Relaxed structures: Cd4SnTe5

In Cd4SnTe5, every Sn atom was replaced by Ge or Pb. Each began in the structure of Cd4SnTe5, and the atoms and the lattice relaxed within its symmetry.

Cd4SnTe5 (R-3m), unstable to distortion according to a learned potential, relaxed in PBEsol:
{"group": "R-3m", "cell": {"a": 4.272, "c": 52.476}, "sites": [["Cd", "6c", 0, 0, 0.1988], ["Cd", "6c", 0, 0, 0.403], ["Sn", "3a", 0, 0, 0], ["Te", "3b", 0, 0, 0.5], ["Te", "6c", 0, 0, 0.1004], ["Te", "6c", 0, 0, 0.2981]]}

Cd4GeTe5 (R-3m), unstable to distortion according to a learned potential, relaxed in PBEsol:
{"group": "R-3m", "cell": {"a": 4.224, "c": 51.805}, "sites": [["Cd", "6c", 0, 0, 0.1999], ["Cd", "6c", 0, 0, 0.4001], ["Ge", "3a", 0, 0, 0], ["Te", "3b", 0, 0, 0.5], ["Te", "6c", 0, 0, 0.099], ["Te", "6c", 0, 0, 0.3013]]}

Cd4PbTe5 (R-3m), unstable to distortion according to a learned potential, relaxed in r2SCAN:
{"group": "R-3m", "cell": {"a": 4.357, "c": 53.515}, "sites": [["Cd", "6c", 0, 0, 0.1988], ["Cd", "6c", 0, 0, 0.4031], ["Pb", "3a", 0, 0, 0], ["Te", "3b", 0, 0, 0.5], ["Te", "6c", 0, 0, 0.1014], ["Te", "6c", 0, 0, 0.2959]]}

Cd4PbTe5 (R-3m), unstable to distortion according to a learned potential, relaxed in PBEsol:
{"group": "R-3m", "cell": {"a": 4.297, "c": 52.775}, "sites": [["Cd", "6c", 0, 0, 0.1987], ["Cd", "6c", 0, 0, 0.4033], ["Pb", "3a", 0, 0, 0], ["Te", "3b", 0, 0, 0.5], ["Te", "6c", 0, 0, 0.1014], ["Te", "6c", 0, 0, 0.2958]]}

Cd4GeTe5 (R-3m), held on the lattice of Cd4SnTe5, relaxed in r2SCAN:
{"group": "R-3m", "cell": {"a": 4.333, "c": 53.127}, "sites": [["Cd", "6c", 0, 0, 0.1998], ["Cd", "6c", 0, 0, 0.4002], ["Ge", "3a", 0, 0, 0], ["Te", "3b", 0, 0, 0.5], ["Te", "6c", 0, 0, 0.099], ["Te", "6c", 0, 0, 0.3013]]}

Cd4GeTe5 (R-3m), held on the lattice of Cd4SnTe5, relaxed in PBEsol:
{"group": "R-3m", "cell": {"a": 4.272, "c": 52.472}, "sites": [["Cd", "6c", 0, 0, 0.1998], ["Cd", "6c", 0, 0, 0.4002], ["Ge", "3a", 0, 0, 0], ["Te", "3b", 0, 0, 0.5], ["Te", "6c", 0, 0, 0.0989], ["Te", "6c", 0, 0, 0.3013]]}
